Relaxed structures: Mg2YCu2Ge2

Films of Mg2YCu2Ge2 with (11-20) faces were cut to different thicknesses. Each has the bulk's composition, and bare surfaces. Indices refer to the conventional cell of the ordered crystal (R-3m). The in-plane lattice was held at the bulk's, and all atoms relaxed.

The (11-20) surface of Mg2YCu2Ge2 (R-3m), 4.2 Å film, relaxed in r2SCAN:
14
Lattice="8.46 0.0129 0 -2.1134 6.9928 0 0 0 15.1" pbc="T T F"
Mg 4.213 2.293 6.142
Mg 2.133 4.713 6.142
Cu 2.929 0.04 6.607
Ge 1.481 2.046 6.562
Ge 4.865 4.96 6.562
Cu 3.417 6.966 6.607
Y -1.057 3.496 7.16
Y 0 0 7.94
Ge 5.922 1.464 8.538
Cu 1.873 3.536 8.493
Cu 4.474 3.469 8.493
Ge 0.425 5.542 8.538
Mg 3.19 1.216 8.958
Mg 3.157 5.789 8.958

The (11-20) surface of Mg2YCu2Ge2 (R-3m), 4.2 Å film, relaxed in PBEsol:
14
Lattice="8.3921 0.0036 0 -2.1041 6.9622 0 0 0 15.1" pbc="T T F"
Mg 4.184 2.271 6.131
Mg 2.104 4.695 6.131
Cu 2.894 0.028 6.633
Ge 1.451 2.016 6.555
Ge 4.837 4.95 6.555
Cu 3.394 6.938 6.633
Y -1.052 3.481 7.134
Y 0 0 7.966
Ge 5.889 1.469 8.545
Cu 1.842 3.509 8.467
Cu 4.446 3.457 8.467
Ge 0.399 5.497 8.545
Mg 3.156 1.214 8.969
Mg 3.132 5.752 8.969

The (11-20) surface of Mg2YCu2Ge2 (R-3m), 6.3 Å film, relaxed in r2SCAN (doubtful: the cells may differ in a second way, such as a distortion that only some of them made, so their differences needn't come from the stated change):
21
Lattice="8.46 0.0129 0 -2.1134 6.9928 0 0 0 17.2" pbc="T T F"
Mg 4.257 2.4 6.152
Mg 2.089 4.606 6.152
Ge 1.47 1.883 6.399
Ge 4.877 5.123 6.399
Cu 6.15 0.386 6.567
Cu 0.197 6.62 6.567
Y -1.057 3.496 6.676
Y 0 0 8.6
Mg 3.114 1.162 8.6
Ge 5.86 1.703 8.6
Cu 1.252 3.004 8.6
Cu 5.094 4.002 8.6
Ge 0.487 5.302 8.6
Mg 3.232 5.844 8.6
Y -1.057 3.496 10.524
Cu 6.15 0.386 10.633
Cu 0.197 6.62 10.633
Ge 1.47 1.883 10.801
Ge 4.877 5.123 10.801
Mg 4.257 2.4 11.048
Mg 2.089 4.606 11.048

The (11-20) surface of Mg2YCu2Ge2 (R-3m), 6.3 Å film, relaxed in PBEsol (doubtful: the cells may differ in a second way, such as a distortion that only some of them made, so their differences needn't come from the stated change):
21
Lattice="8.3921 0.0036 0 -2.1041 6.9622 0 0 0 17.2" pbc="T T F"
Mg 4.213 2.365 6.145
Mg 2.075 4.601 6.145
Ge 1.416 1.861 6.404
Ge 4.872 5.105 6.404
Cu 6.093 0.367 6.589
Cu 0.195 6.599 6.589
Y -1.052 3.481 6.706
Y 0 0 8.6
Mg 3.11 1.166 8.6
Ge 5.845 1.697 8.6
Cu 1.25 2.997 8.6
Cu 5.038 3.969 8.6
Ge 0.443 5.269 8.6
Mg 3.178 5.799 8.6
Y -1.052 3.481 10.493
Cu 6.093 0.367 10.611
Cu 0.195 6.599 10.611
Ge 1.416 1.861 10.796
Ge 4.872 5.105 10.796
Mg 4.213 2.365 11.055
Mg 2.075 4.601 11.055

The (11-20) surface of Mg2YCu2Ge2 (R-3m), 8.4 Å film, relaxed in r2SCAN:
28
Lattice="8.46 0.0129 0 -2.1134 6.9928 0 0 0 19.3" pbc="T T F"
Mg 4.191 2.4 6.181
Mg 2.156 4.606 6.181
Cu 5.532 0.085 6.436
Cu 0.815 6.921 6.436
Ge 1.425 1.908 6.464
Ge 4.922 5.098 6.464
Y -1.057 3.496 6.823
Y 0 0 8.349
Ge 5.922 1.644 8.485
Ge 0.425 5.361 8.485
Mg 3.089 1.125 8.594
Mg 3.258 5.881 8.594
Cu 1.228 3.058 8.678
Cu 5.119 3.948 8.678
Cu 6.175 0.451 10.622
Cu 0.171 6.555 10.622
Mg 4.315 2.384 10.706
Mg 2.032 4.622 10.706
Ge 1.482 1.865 10.815
Ge 4.865 5.141 10.815
Y -1.057 3.496 10.951
Y 0 0 12.477
Ge 5.978 1.602 12.836
Ge 0.368 5.404 12.836
Cu 1.871 3.425 12.864
Cu 4.475 3.581 12.864
Mg 3.213 1.11 13.119
Mg 3.134 5.896 13.119

The (11-20) surface of Mg2YCu2Ge2 (R-3m), 8.4 Å film, relaxed in PBEsol:
28
Lattice="8.3921 0.0036 0 -2.1041 6.9622 0 0 0 19.3" pbc="T T F"
Mg 4.162 2.391 6.192
Mg 2.126 4.574 6.192
Cu 5.505 0.099 6.468
Ge 1.391 1.869 6.471
Ge 4.897 5.096 6.471
Cu 0.783 6.867 6.468
Y -1.052 3.481 6.824
Y 0 0 8.392
Ge 5.902 1.642 8.494
Ge 0.386 5.323 8.494
Mg 3.072 1.12 8.602
Mg 3.216 5.846 8.602
Cu 1.198 3.03 8.676
Cu 5.09 3.936 8.676
Cu 6.142 0.455 10.624
Cu 0.146 6.511 10.624
Mg 4.268 2.365 10.697
Mg 2.02 4.601 10.697
Ge 1.438 1.842 10.806
Ge 4.85 5.123 10.806
Y -1.052 3.481 10.908
Y 0 0 12.476
Ge 5.949 1.615 12.829
Cu 1.835 3.386 12.832
Cu 4.453 3.58 12.832
Ge 0.339 5.35 12.829
Mg 3.178 1.093 13.108
Mg 3.11 5.873 13.108

The (11-20) surface of Mg2YCu2Ge2 (R-3m), 10.5 Å film, relaxed in r2SCAN:
35
Lattice="8.46 0.0129 0 -2.1134 6.9928 0 0 0 21.4" pbc="T T F"
Mg 4.175 2.393 6.175
Mg 2.172 4.613 6.175
Ge 1.431 1.879 6.401
Ge 4.916 5.126 6.401
Cu 5.55 0.108 6.499
Cu 0.796 6.898 6.499
Y -1.057 3.496 6.722
Y 0 0 8.356
Ge 5.933 1.692 8.515
Ge 0.414 5.314 8.515
Cu 1.199 2.985 8.597
Cu 5.148 4.021 8.597
Mg 3.118 1.111 8.653
Mg 3.229 5.895 8.653
Cu 6.281 0.577 10.7
Ge 1.395 1.732 10.7
Mg 4.351 2.602 10.7
Y -1.057 3.496 10.7
Mg 1.995 4.404 10.7
Ge 4.951 5.274 10.7
Cu 0.066 6.429 10.7
Mg 3.118 1.111 12.747
Mg 3.229 5.895 12.747
Cu 1.199 2.985 12.803
Cu 5.148 4.021 12.803
Ge 5.933 1.692 12.885
Ge 0.414 5.314 12.885
Y 0 0 13.044
Y -1.057 3.496 14.678
Cu 5.55 0.108 14.901
Cu 0.796 6.898 14.901
Ge 1.431 1.879 14.999
Ge 4.916 5.126 14.999
Mg 4.175 2.393 15.225
Mg 2.172 4.613 15.225

The (11-20) surface of Mg2YCu2Ge2 (R-3m), 10.5 Å film, relaxed in PBEsol:
35
Lattice="8.3921 0.0036 0 -2.1041 6.9622 0 0 0 21.4" pbc="T T F"
Mg 4.144 2.382 6.218
Mg 2.144 4.584 6.218
Ge 1.401 1.84 6.411
Ge 4.887 5.125 6.411
Cu 5.526 0.121 6.561
Cu 0.762 6.845 6.561
Y -1.052 3.481 6.712
Y 0 0 8.372
Ge 5.913 1.698 8.521
Ge 0.375 5.268 8.521
Cu 1.145 2.939 8.6
Cu 5.143 4.027 8.6
Mg 3.094 1.102 8.706
Mg 3.194 5.864 8.706
Cu 6.288 0.603 10.7
Ge 1.277 1.673 10.7
Mg 4.335 2.626 10.7
Y -1.052 3.481 10.7
Mg 1.953 4.339 10.7
Ge 5.011 5.292 10.7
Cu 0 6.362 10.7
Mg 3.094 1.102 12.694
Mg 3.194 5.864 12.694
Cu 1.145 2.939 12.8
Cu 5.143 4.027 12.8
Ge 5.913 1.698 12.879
Ge 0.375 5.268 12.879
Y 0 0 13.028
Y -1.052 3.481 14.688
Cu 5.526 0.121 14.839
Cu 0.762 6.845 14.839
Ge 1.401 1.84 14.989
Ge 4.887 5.125 14.989
Mg 4.144 2.382 15.182
Mg 2.144 4.584 15.182
